Relaxed structures: Bi3Sb3SeTe8

One point defect at a time was put into Bi3Sb3SeTe8: Se-on-Te antisite (site 1 of 8); Sb-on-Bi antisite (site 2 of 3). The perfect cell has 30 atoms. Its lattice was held, and the atoms relaxed.

Bi3Sb3SeTe8 (P1), relaxed in PBE+D3(BJ) (VASP):
30
Lattice="0 -8.5987 0 10.0615 -2.1497 0.066 1.3259 2.1497 11.0914" pbc="T T T"
Te 3.885 -6.451 0.814
Te 3.885 -2.151 0.814
Bi 8.178 -8.6 1.555
Bi 8.178 -4.3 1.555
Bi 2.241 -4.3 2.249
Bi 2.241 -0.001 2.249
Te 6.627 -6.448 3.091
Te 6.627 -2.149 3.091
Te 10.408 -8.596 3.839
Te 10.408 -4.296 3.839
Te 4.246 -4.303 4.593
Te 4.246 -0.003 4.593
Sb 8.644 -6.448 5.314
Sb 8.644 -2.149 5.314
Sb 2.681 -6.45 5.955
Sb 2.681 -2.151 5.955
Se 7.349 -8.594 6.653
Se 7.349 -4.295 6.653
Te 10.935 -6.45 7.451
Te 10.935 -2.15 7.451
Te 4.769 -6.451 8.058
Te 4.769 -2.152 8.058
Sb 9.098 -8.597 8.827
Sb 9.098 -4.298 8.827
Bi 3.207 -4.301 9.572
Bi 3.207 -0.001 9.572
Te 7.545 -6.447 10.24
Te 7.545 -2.147 10.24
Te 11.348 -4.3 11.117
Te 11.348 -0.001 11.117

A neutral Se-on-Te antisite (site 1 of 8) in Bi3Sb3SeTe8 (P1), 30-atom cell, relaxed in PBE+D3(BJ) (VASP):
30
Lattice="0 -8.5987 0 10.0615 -2.1497 0.066 1.3259 2.1497 11.0914" pbc="T T T"
Te 3.883 -6.444 0.803
Te 3.89 -2.157 0.805
Bi 8.177 -4.298 1.536
Bi 8.199 -8.602 1.556
Bi 2.256 -4.296 2.261
Bi 2.255 -0.005 2.252
Te 6.634 -6.449 3.074
Te 6.635 -2.149 3.081
Te 10.42 -8.595 3.843
Te 10.418 -4.297 3.847
Te 4.268 -4.294 4.611
Te 4.264 -0.011 4.611
Sb 8.638 -6.446 5.316
Sb 8.643 -2.15 5.315
Sb 2.706 -6.449 5.956
Sb 2.706 -2.152 6.013
Se 7.343 -8.605 6.661
Se 7.345 -4.284 6.659
Te 10.931 -6.456 7.446
Te 10.936 -2.143 7.45
Te 4.783 -6.45 8.06
Se 4.547 -2.154 8.085
Sb 9.087 -8.601 8.826
Sb 9.098 -4.294 8.821
Bi 3.209 -4.271 9.545
Bi 3.214 -0.033 9.545
Te 7.553 -6.444 10.248
Te 7.523 -2.15 10.212
Te 1.336 -6.452 11.024
Te 11.362 -4.298 11.121

A neutral Sb-on-Bi antisite (site 2 of 3) in Bi3Sb3SeTe8 (P1), 30-atom cell, relaxed in PBE+D3(BJ) (VASP):
30
Lattice="0 -8.5987 0 10.0615 -2.1497 0.066 1.3259 2.1497 11.0914" pbc="T T T"
Te 3.884 -6.45 0.812
Te 3.872 -2.153 0.809
Bi 8.197 -4.301 1.539
Sb 8.182 -8.598 1.57
Bi 2.24 -4.301 2.25
Bi 2.24 0 2.251
Te 6.657 -6.495 3.048
Te 6.653 -2.101 3.044
Te 10.389 -8.598 3.82
Te 10.408 -4.295 3.839
Te 4.265 -4.305 4.578
Te 4.249 -0.002 4.59
Sb 8.646 -6.455 5.311
Sb 8.636 -2.142 5.308
Sb 2.675 -6.448 5.946
Sb 2.692 -2.153 5.951
Se 7.353 -8.589 6.659
Se 7.346 -4.301 6.65
Te 10.937 -6.449 7.444
Te 10.931 -2.151 7.44
Te 4.757 -6.464 8.072
Te 4.757 -2.138 8.069
Sb 9.108 -8.593 8.841
Sb 9.096 -4.302 8.835
Bi 3.211 -4.301 9.57
Bi 3.158 -0.001 9.595
Te 7.55 -2.146 10.238
Te 7.58 -6.448 10.305
Te 11.329 -8.57 11.135
Te 11.325 -4.329 11.133
